Crystal record: Ta2W2Ge7Si (Pm)

Ta2W2Ge7Si was built from Ta2Mo2Ge7Si (Pm; itself made from MoGe2 by substitution) by replacing Mo by W.

VASP relaxed the cell in PBE, with PBE PAW potentials (Si, Ge_d, Ta_pv, W_sv), a 500 eV cutoff, Gaussian smearing of 0.1 eV. A copy was also relaxed with the machine-learned potential MACE-MPA-0.

Computing times, on virtual CPUs of a shared server
Method | k-points | One run
PBE (VASP) | 5×9×3 | 2.7 min on 4 CPUs
r2SCAN (VASP) | 5×9×3 | 2.7 min on 4 CPUs
MACE-MPA-0 | n/a | under 1 s on 1 CPU
One run is the wall time to compute the 12-atom cell from scratch, at fixed geometry with those k-points, plus any analysis of its bands, orbitals and charges, which differs between methods.

The density of states is a broadened average over interpolated bands, and can be 20% or more from the value at the Fermi level itself.

Formation energy (eV/atom): PBE gives −0.095, MACE-MPA-0 gives −0.087
Volume per atom (Å³): PBE gives 16.38, MACE-MPA-0 gives 16.23
Bulk modulus (GPa): MACE-MPA-0 gives 184
Density of states within 0.4 eV of E_F (states/eV per atom): PBE gives 0.31

It has no band gap in PBE, and the states at the Fermi level are mainly W d and Ta d.

At 0 K, MACE-MPA-0 finds no imaginary vibration in a supercell of 24 atoms.

The crystal is monoclinic, Pm (No. 6), with a = 6.460 Å, b = 3.472 Å, c = 8.765 Å, β = 90.2°. Its sites are Si 1a (0.637, 0, 0.539); Ge 1a (0.069, 0, 0.373), 1b (0.922, 1/2, 0.630), 1a (0.572, 0, 0.134), 1b (0.432, 1/2, 0.872), 1b (0.378, 1/2, 0.458), 1b (0.864, 1/2, 0.040), 1a (0.128, 0, 0.954); W 1a (0.744, 0, 0.824), 1b (0.751, 1/2, 0.331); Ta 1b (1/4, 1/2, 0.173), 1a (0.252, 0, 0.671).